Relaxed structures: Fe2RhCo

Biaxial strain was applied to Fe2RhCo in the (100) plane. Positive strain is tensile. The atoms and the rest of the lattice relaxed, so that the only stress is the imposed one.

Fe2RhCo (Cmmm), +0.5% biaxial strain in the (100) plane, spin-polarized, relaxed in PBEsol (VASP):
{"group": "Cmmm", "cell": {"a": 5.693, "b": 11.718, "c": 2.881}, "sites": [["Co", "4j", 0, 0.1333, 0.5], ["Fe", "4e", 0.25, 0.25, 0], ["Fe", "4g", 0.2189, 0, 0], ["Rh", "4j", 0, 0.3796, 0.5]]}

Fe2RhCo (Cmmm), +1% biaxial strain in the (100) plane, spin-polarized, relaxed in PBEsol (VASP):
{"group": "Cmmm", "cell": {"a": 5.66, "b": 11.776, "c": 2.895}, "sites": [["Co", "4j", 0, 0.1334, 0.5], ["Fe", "4e", 0.25, 0.25, 0], ["Fe", "4g", 0.2191, 0, 0], ["Rh", "4j", 0, 0.3795, 0.5]]}

Fe2RhCo (Cmmm), +1.5% biaxial strain in the (100) plane, spin-polarized, relaxed in PBEsol (VASP):
{"group": "Cmmm", "cell": {"a": 5.627, "b": 11.835, "c": 2.909}, "sites": [["Co", "4j", 0, 0.1334, 0.5], ["Fe", "4e", 0.25, 0.25, 0], ["Fe", "4g", 0.2195, 0, 0], ["Rh", "4j", 0, 0.3794, 0.5]]}

Fe2RhCo (Cmmm), +1.5% biaxial strain in the (100) plane, other dimensions held, spin-polarized, relaxed in PBEsol (VASP):
{"group": "Cmmm", "cell": {"a": 5.728, "b": 11.835, "c": 2.909}, "sites": [["Co", "4j", 0, 0.1323, 0.5], ["Fe", "4e", 0.25, 0.25, 0], ["Fe", "4g", 0.2212, 0, 0], ["Rh", "4j", 0, 0.3791, 0.5]]}
